Relaxed structures: KSr2InBr6

In KSr2InBr6, one Br atom in 18 (site 1 of 2) was replaced by Te or I. All runs used one cell of 30 atoms, in which the atoms and the lattice relaxed.

KSr2InBr6 (R3), relaxed in HSE06:
{"group": "R3", "cell": {"a": 8.118, "c": 20.795}, "sites": [["Br", "9b", 0.0183, 0.6159, 0.5495], ["Br", "9b", 0.0217, 0.398, 0.051], ["In", "3a", 0, 0, 0.4981], ["K", "3a", 0, 0, 0.0002], ["Sr", "3a", 0, 0, 0.2893], ["Sr", "3a", 0, 0, 0.7896]]}

KSr2InBr6 (R3), relaxed in r2SCAN+rVV10:
{"group": "R3", "cell": {"a": 8.076, "c": 20.028}, "sites": [["Br", "9b", 0.02, 0.6191, 0.5486], ["Br", "9b", 0.026, 0.3947, 0.0516], ["In", "3a", 0, 0, 0.5023], ["K", "3a", 0, 0, 0.0016], ["Sr", "3a", 0, 0, 0.2877], ["Sr", "3a", 0, 0, 0.7864]]}

Te substituting for Br (site 1 of 2) in KSr2InBr6 (R3), 1 in 18, spin-polarized, relaxed in HSE06:
30
Lattice="-8.1587 -0.0338 0.0756 -4.1086 -6.9765 0.0427 -0.1932 -0.0146 20.9494" pbc="T T T"
Br -5.507 -4.162 1.072
Br -1.685 -2.576 1.058
Br -4.972 -0.113 1.087
Sr -8.102 -4.614 2.619
In -4.024 -2.314 3.427
Br -6.556 -6.503 4.46
Br -10.404 -5.023 4.63
Br -7.157 -2.478 4.599
Sr -12.18 -6.979 6.112
K -8.052 -4.874 7.02
Br -4.994 -4.807 8.121
Te -1.58 -1.947 8.07
Br -5.922 -0.25 8.332
Sr -4.287 -2.393 9.842
In -0.304 -0.349 9.976
Br -6.815 -2.498 11.646
Br -3.192 -0.182 11.686
Br -3.022 -4.407 11.751
Sr -8.441 -4.688 13.118
K -4.29 -2.357 14.148
Br -6.079 -4.931 15.115
Br -9.296 -2.512 15.131
Br -9.81 -6.544 15.171
Sr -4.301 -6.952 16.551
In -8.367 -4.657 17.498
Br -3.426 -4.746 18.486
Br -6.827 -1.837 18.523
Br -2.515 -0.364 18.486
Sr -4.251 -2.294 20.041
K -12.419 -6.991 21.01

Te substituting for Br (site 1 of 2) in KSr2InBr6 (R3), 1 in 18, spin-polarized, relaxed in PBEsol:
30
Lattice="-8.0366 -0.0192 0.0942 -4.0352 -6.8453 0.0516 -0.2428 -0.0127 20.4297" pbc="T T T"
Br -1.668 -2.498 1.047
Br -5.398 -4.092 1.057
Br -4.924 -0.13 1.086
Sr -7.972 -4.518 2.559
In -3.95 -2.279 3.349
Br -6.462 -6.414 4.352
Br -10.255 -4.884 4.53
Br -6.99 -2.45 4.53
Sr -11.984 -6.85 5.997
K -7.926 -4.771 6.848
Br -4.926 -4.703 7.925
Te -1.547 -1.926 7.903
Br -5.833 -0.155 8.195
Sr -4.24 -2.318 9.606
In -0.318 -0.236 9.791
Br -6.716 -2.371 11.433
Br -3.109 -4.444 11.466
Br -3.074 -0.203 11.461
Sr -8.362 -4.588 12.748
K -4.283 -2.319 13.846
Br -9.684 -6.405 14.801
Br -6.07 -4.819 14.755
Br -9.221 -2.486 14.758
Sr -4.28 -6.822 16.104
In -8.292 -4.567 17.066
Br -3.384 -4.66 18.008
Br -2.535 -0.324 18.004
Br -6.8 -1.819 18.051
Sr -4.24 -2.243 19.531
K -12.272 -6.844 20.506

Te substituting for Br (site 1 of 2) in KSr2InBr6 (R3), 1 in 18, spin-polarized, relaxed in r2SCAN:
30
Lattice="-8.1489 -0.0336 0.084 -4.1037 -6.9508 0.0428 -0.2173 -0.002 20.6775" pbc="T T T"
Br -5.481 -4.154 1.058
Br -1.69 -2.536 1.054
Br -4.99 -0.122 1.08
Sr -8.089 -4.593 2.562
In -4.012 -2.307 3.41
Br -6.527 -6.488 4.367
Br -7.138 -2.478 4.548
Br -10.389 -5.015 4.556
Sr -12.163 -6.957 6.046
K -8.04 -4.874 6.901
Br -5.017 -4.777 8.008
Te -1.568 -1.97 7.979
Br -5.916 -0.194 8.267
Sr -4.296 -2.372 9.715
In -0.327 -0.331 9.876
Br -6.813 -2.441 11.538
Br -3.085 -4.416 11.627
Br -3.162 -0.19 11.569
Sr -8.458 -4.66 12.93
K -4.309 -2.343 14.006
Br -6.118 -4.878 14.936
Br -9.323 -2.51 14.945
Br -9.796 -6.511 14.989
Sr -4.318 -6.913 16.299
In -8.381 -4.629 17.306
Br -3.45 -4.712 18.223
Br -2.531 -0.353 18.223
Br -6.842 -1.819 18.266
Sr -4.27 -2.268 19.77
K -12.428 -6.951 20.736

Te substituting for Br (site 1 of 2) in KSr2InBr6 (R3), 1 in 18, spin-polarized, relaxed in r2SCAN+rVV10:
30
Lattice="-8.1252 -0.0233 0.1022 -4.0833 -6.8988 0.0433 -0.2684 0.024 20.1478" pbc="T T T"
Br -5.434 -4.135 1.02
Br -1.678 -2.476 1.027
Br -5.004 -0.123 1.055
Sr -8.051 -4.547 2.46
In -3.981 -2.3 3.395
Br -6.485 -6.449 4.227
Br -10.353 -4.985 4.427
Br -7.093 -2.472 4.458
Sr -12.117 -6.908 5.923
K -8.017 -4.848 6.722
Br -5.032 -4.724 7.795
Te -1.547 -1.995 7.817
Br -5.902 -0.106 8.127
Sr -4.313 -2.333 9.479
In -0.373 -0.284 9.704
Br -6.796 -2.338 11.326
Br -3.121 -0.198 11.332
Br -3.214 -4.438 11.384
Sr -8.493 -4.599 12.538
K -4.343 -2.312 13.778
Br -9.771 -6.429 14.616
Br -6.196 -4.791 14.56
Br -9.352 -2.491 14.558
Sr -4.348 -6.829 15.784
In -8.401 -4.56 16.94
Br -3.499 -4.625 17.681
Br -2.559 -0.329 17.703
Br -6.863 -1.758 17.756
Sr -4.304 -2.209 19.239
K -12.425 -6.853 20.202

I substituting for Br (site 1 of 2) in KSr2InBr6 (R3), 1 in 18, relaxed in HSE06:
30
Lattice="-8.1778 -0.0264 0.0606 -4.1118 -7.0433 0.0453 -0.1543 -0.0441 20.8916" pbc="T T T"
Br -5.512 -4.204 1.076
Br -1.694 -2.618 1.064
Br -4.97 -0.138 1.076
Sr -8.127 -4.674 2.581
In -4.047 -2.34 3.432
Br -6.587 -6.565 4.444
Br -10.476 -5.105 4.524
Br -7.239 -2.505 4.561
Sr -12.208 -7.032 6.073
K -8.125 -4.906 6.927
Br -5.059 -4.885 8.046
I -1.578 -2.002 7.985
Br -5.882 -0.307 8.13
Sr -4.335 -2.416 9.69
In -4.289 -7.063 10.455
Br -2.818 -4.246 11.62
Br -6.674 -2.754 11.604
Br -3.373 -0.19 11.573
Sr -8.377 -4.756 13.124
K -4.266 -2.394 14.046
Br -9.811 -6.631 15.12
Br -6.003 -5.035 15.09
Br -9.269 -2.557 15.107
Sr -4.259 -7.068 16.555
In -8.339 -4.735 17.46
Br -3.369 -4.851 18.479
Br -6.814 -1.903 18.494
Br -2.489 -0.391 18.467
Sr -4.216 -2.366 19.986
K -12.405 -7.092 20.994

I substituting for Br (site 1 of 2) in KSr2InBr6 (R3), 1 in 18, relaxed in PBEsol:
30
Lattice="-8.0568 -0.027 0.0614 -4.0518 -6.9322 0.0457 -0.1578 -0.0444 20.4028" pbc="T T T"
K -12.072 -6.939 0.11
Br -5.404 -4.143 1.062
Br -1.687 -2.546 1.058
Br -4.921 -0.162 1.07
Sr -8.008 -4.6 2.503
In -3.991 -2.309 3.342
Br -6.518 -6.498 4.329
Br -10.331 -4.979 4.417
Br -7.088 -2.492 4.471
Sr -12.028 -6.923 5.909
K -8.005 -4.839 6.765
I -1.551 -1.975 7.789
Br -4.993 -4.821 7.858
Br -5.819 -0.265 7.973
Sr -4.277 -2.375 9.456
In -4.226 -6.947 10.193
Br -3.266 -0.205 11.311
Br -2.814 -4.213 11.354
Br -6.588 -2.65 11.353
Sr -8.254 -4.683 12.796
K -4.204 -2.358 13.73
Br -9.641 -6.531 14.783
Br -5.93 -4.929 14.754
Br -9.155 -2.543 14.77
Sr -4.2 -6.958 16.152
In -8.223 -4.665 17.04
Br -2.465 -0.341 18.036
Br -3.278 -4.794 18.053
Br -6.756 -1.91 18.067
Sr -4.161 -2.329 19.496

I substituting for Br (site 1 of 2) in KSr2InBr6 (R3), 1 in 18, relaxed in r2SCAN:
30
Lattice="-8.1714 -0.0288 0.0649 -4.1107 -7.0274 0.0466 -0.1675 -0.0422 20.6083" pbc="T T T"
K -12.243 -7.033 0.115
Br -5.487 -4.2 1.068
Br -1.701 -2.583 1.064
Br -4.986 -0.151 1.069
Sr -8.12 -4.663 2.521
In -4.042 -2.338 3.414
Br -6.576 -6.559 4.356
Br -10.468 -5.1 4.449
Br -7.228 -2.511 4.503
Sr -12.202 -7.019 5.988
K -8.12 -4.908 6.821
Br -5.079 -4.88 7.937
I -1.574 -2.015 7.874
Br -5.888 -0.268 8.049
Sr -4.342 -2.408 9.547
In -4.298 -7.046 10.34
Br -3.363 -0.199 11.427
Br -2.839 -4.246 11.466
Br -6.679 -2.734 11.452
Sr -8.382 -4.745 12.941
K -4.274 -2.39 13.875
Br -9.795 -6.623 14.932
Br -6.02 -4.996 14.904
Br -9.294 -2.566 14.918
Sr -4.269 -7.049 16.309
In -8.347 -4.723 17.257
Br -3.373 -4.843 18.224
Br -6.827 -1.904 18.239
Br -2.495 -0.381 18.209
Sr -4.225 -2.356 19.703

I substituting for Br (site 1 of 2) in KSr2InBr6 (R3), 1 in 18, relaxed in r2SCAN+rVV10:
30
Lattice="-8.1459 -0.029 0.0724 -4.0982 -6.994 0.0506 -0.1896 -0.0437 20.1256" pbc="T T T"
K -12.2 -6.994 0.154
Br -5.443 -4.185 1.047
Br -1.697 -2.533 1.049
Br -4.994 -0.162 1.048
Sr -8.091 -4.636 2.42
In -4.021 -2.333 3.405
Br -6.554 -6.538 4.226
Br -10.436 -5.076 4.327
Br -7.187 -2.517 4.407
Sr -12.166 -6.99 5.842
K -8.1 -4.899 6.671
Br -5.092 -4.868 7.748
I -1.575 -2.029 7.671
Br -5.884 -0.222 7.894
Sr -4.343 -2.396 9.299
In -0.209 -0.023 10.107
Br -2.874 -4.245 11.205
Br -6.674 -2.705 11.189
Br -3.342 -0.217 11.172
Sr -8.377 -4.725 12.625
K -4.281 -2.383 13.596
Br -9.76 -6.605 14.598
Br -6.03 -4.941 14.572
Br -9.309 -2.57 14.582
Sr -4.275 -7.014 15.887
In -8.341 -4.699 16.928
Br -3.369 -4.825 17.789
Br -6.839 -1.902 17.808
Br -2.501 -0.362 17.775
Sr -4.23 -2.34 19.222
